Relaxed structures: ZrTiSiGe

Films of ZrTiSiGe with (010) faces were cut to different thicknesses. Each has the bulk's composition, and bare surfaces. Indices refer to the conventional cell of the ordered crystal (P21/m). The in-plane lattice was held at the bulk's, and all atoms relaxed.

ZrTiSiGe (P21/m), relaxed in PBEsol (Quantum ESPRESSO):
{"group": "P2_1/m", "cell": {"a": 5.189, "b": 3.703, "c": 7.315, "beta": 110.3}, "sites": [["Ge", "2e", 0.1874, 0.75, 0.0335], ["Si", "2e", 0.1574, 0.75, 0.5437], ["Ti", "2e", 0.2773, 0.25, 0.8105], ["Zr", "2e", 0.2932, 0.25, 0.3242]]}

The (010) surface of ZrTiSiGe (P21/m), 3.7 Å film, relaxed in PBEsol (Quantum ESPRESSO):
8
Lattice="7.3136 -0.0003 0 -1.8001 4.8661 0 0 0 14.8521" pbc="T T F"
Ge 1.557 1.608 6.323
Si 5.042 1.539 6.384
Zr 5.134 4.441 6.504
Ti 1.509 4.466 6.867
Ti -0.37 2.34 7.985
Zr 3.319 2.364 8.348
Ge 1.382 0.331 8.529
Si 5.211 0.4 8.468

The (010) surface of ZrTiSiGe (P21/m), 5.6 Å film, relaxed in PBEsol (Quantum ESPRESSO):
12
Lattice="7.3136 -0.0003 0 -1.8001 4.8661 0 0 0 16.7043" pbc="T T F"
Ge 1.455 1.738 6.311
Si 5.122 1.652 6.406
Zr 5.13 4.461 6.56
Ti 1.533 4.482 6.764
Ge 1.466 0.192 8.352
Si 5.143 0.301 8.352
Ti -0.364 2.383 8.352
Zr 3.295 2.457 8.352
Ti 1.533 4.482 9.94
Zr 5.13 4.461 10.144
Si 5.122 1.652 10.298
Ge 1.455 1.738 10.393

The (010) surface of ZrTiSiGe (P21/m), 7.4 Å film, relaxed in PBEsol (Quantum ESPRESSO):
16
Lattice="7.3136 -0.0003 0 -1.8001 4.8661 0 0 0 18.5564" pbc="T T F"
Ge 1.456 1.628 6.338
Si 5.123 1.562 6.414
Zr 5.129 4.389 6.581
Ti 1.543 4.418 6.712
Ti -0.396 2.273 8.283
Zr 3.316 2.38 8.307
Ge 1.528 0.056 8.37
Si 5.098 0.196 8.374
Si 5.155 1.743 10.183
Ge 1.411 1.883 10.186
Zr 5.137 4.425 10.249
Ti 1.535 4.532 10.273
Ti -0.404 2.387 11.845
Zr 3.324 2.416 11.975
Si 5.13 0.377 12.142
Ge 1.484 0.311 12.218
